Computed properties of Sr2H3Br (P-3m1)

This crystal was derived from Ba2H3I (P-3m1) by replacing I by Br, then replacing Ba by Sr.

Method
r2SCAN: meta-GGA DFT (our DFT code), gave the structure
HSE06: hybrid DFT (our DFT code), relaxed for itself
PBEsol: plane-wave DFT (our DFT code), relaxed for itself
RPA@r2SCAN: random-phase approximation (VASP), at the r2SCAN geometry

Computing times, on virtual CPUs of a shared AMD EPYC server
Method | k-points | One run
r2SCAN (our DFT code) | 6×6×3 | 16 s on 1 CPU
PBEsol (our DFT code) | 6×6×3 | 15 s on 1 CPU
r2SCAN+D3(BJ) (our DFT code) | 6×6×3 | 6.8 s on 1 CPU
DD-RSH-CAM (our DFT code) | 4×4×2 | 25 s on 1 CPU
HSE06 (our DFT code) | 5×5×3 | 26 s on 1 CPU
RPA@r2SCAN (VASP) | n/a | not given
One run is the wall time to compute the 6-atom cell from scratch, at fixed geometry with those k-points, plus any analysis of its bands, orbitals and charges, which differs between methods. One run of DD-RSH-CAM (our DFT code) leaves out the run for its permittivity. Semilocal runs correct the energies, forces and stresses of HSE06 (our DFT code) for a coarse k-mesh, and a single run's time leaves them out. The RPA's time for a cell covers about twenty starts of its program, on the primitive cell and several k-meshes, which count as one run.

The formation energy's elemental references include the Br2 molecule. The RPA's numerical error is about 5 meV per atom in a crystal with a clear gap and 15 in one without, or at times three times that, so it doesn't resolve smaller differences. The HSE06 k-mesh is coarse, which can put its gap about 0.05 eV off.

Structure
The crystal is trigonal, P-3m1 (No. 164), with a = 4.163 Å, c = 7.224 Å. Its sites are H 1a (0, 0, 0), 2d (2/3, 1/3, 0.152); Br 1b (0, 0, 1/2); Sr 2d (1/3, 2/3, 0.191).

Properties
Property | r2SCAN | HSE06 | PBEsol | RPA@r2SCAN
Band gap (eV) | 2.62 | 3.05 | 1.82 | n/a
Formation energy (eV/atom) | −1.167 | −1.069 | −1.062 | −1.151
Volume per atom (Å³) | 18.07 | 18.13 | 17.31 | n/a
Mean static permittivity | 10.6 | n/a | 10.9 | n/a
Bulk modulus (GPa) | n/a | 36 | 39 | n/a
Harmonic-mean electron mass (m_e) | 0.516 | n/a | 0.491 | n/a

In r2SCAN the gap is indirect; the valence edge is mainly H s; the conduction edge is mainly Sr d. BLYP in the program VASP disagrees on the mean static permittivity, giving 14.6. Local-orbital BLYP in the program SIESTA disagrees on the harmonic-mean electron mass, giving 0.671 m_e. The cohesive energies that follow leave out zero-point motion and spin-orbit coupling. Auxiliary-field quantum Monte Carlo (AFQMC, in our DFT code with VASP) gives a cohesive energy of 3.08 ± 0.05 eV/atom at the r2SCAN geometry, while PBEsol gives 3.05, r2SCAN gives 3.12, Hartree-Fock gives 2.32 and the RPA on Hartree-Fock's orbitals gives 2.95.

Stability
At 0 K, r2SCAN finds no imaginary vibration at the zone centre.